Relaxed structures: CeTeCl

Films of CeTeCl were cut with (001) or (100) faces. Each has the bulk's composition, and bare surfaces. The in-plane lattice was held at the bulk's, and all atoms relaxed.

CeTeCl (P4/nmm), spin-polarized, relaxed in r2SCAN:
{"group": "P4/nmm", "origin": 2, "cell": {"a": 4.511, "c": 8.269}, "sites": [["Ce", "2c", 0.25, 0.25, 0.7597], ["Cl", "2a", 0.25, 0.75, 0], ["Te", "2c", 0.25, 0.25, 0.3621]]}

The (001) surface of CeTeCl (P4/nmm), 8.1 Å film, spin-polarized, relaxed in PBEsol:
6
Lattice="4.4062 0 0 0 4.4062 0 0 0 18.9085" pbc="T T F"
Te 2.203 0 6.426
Ce 0 2.203 7.519
Cl 0 0 9.454
Cl 2.203 2.203 9.454
Ce 2.203 0 11.39
Te 0 2.203 12.482

The (001) surface of CeTeCl (P4/nmm), 8.1 Å film, spin-polarized, relaxed in r2SCAN:
6
Lattice="4.5111 0 0 0 4.5111 0 0 0 18.9085" pbc="T T F"
Te 2.256 0 6.371
Ce 0 2.256 7.487
Cl 0 0 9.454
Cl 2.256 2.256 9.454
Ce 2.256 0 11.421
Te 0 2.256 12.538
